Relaxed structures: Mg3CdZn4O8

In Mg3CdZn4O8, every O atom was replaced by S, Se or Te. Each began in the structure of Mg3CdZn4O8, and the atoms and the lattice relaxed within its symmetry.

Mg3CdZn4Se8 (Pm), relaxed in PBE (VASP):
{"group": "Pm", "cell": {"a": 7.211, "b": 4.161, "c": 13.658, "beta": 90.18}, "sites": [["Cd", "1a", 0.6654, 0, 0.9936], ["Mg", "1a", 0.3296, 0, 0.7439], ["Mg", "1b", 0.1671, 0.5, 0.0009], ["Mg", "1b", 0.8311, 0.5, 0.2565], ["Se", "1a", 0.3276, 0, 0.0709], ["Se", "1a", 0.3313, 0, 0.5546], ["Se", "1a", 0.6576, 0, 0.3184], ["Se", "1a", 0.6753, 0, 0.798], ["Se", "1b", 0.1595, 0.5, 0.8101], ["Se", "1b", 0.1747, 0.5, 0.3137], ["Se", "1b", 0.8358, 0.5, 0.5575], ["Se", "1b", 0.8397, 0.5, 0.0684], ["Zn", "1a", 0.3342, 0, 0.2544], ["Zn", "1a", 0.6647, 0, 0.5007], ["Zn", "1b", 0.1683, 0.5, 0.4959], ["Zn", "1b", 0.8381, 0.5, 0.7413]]}
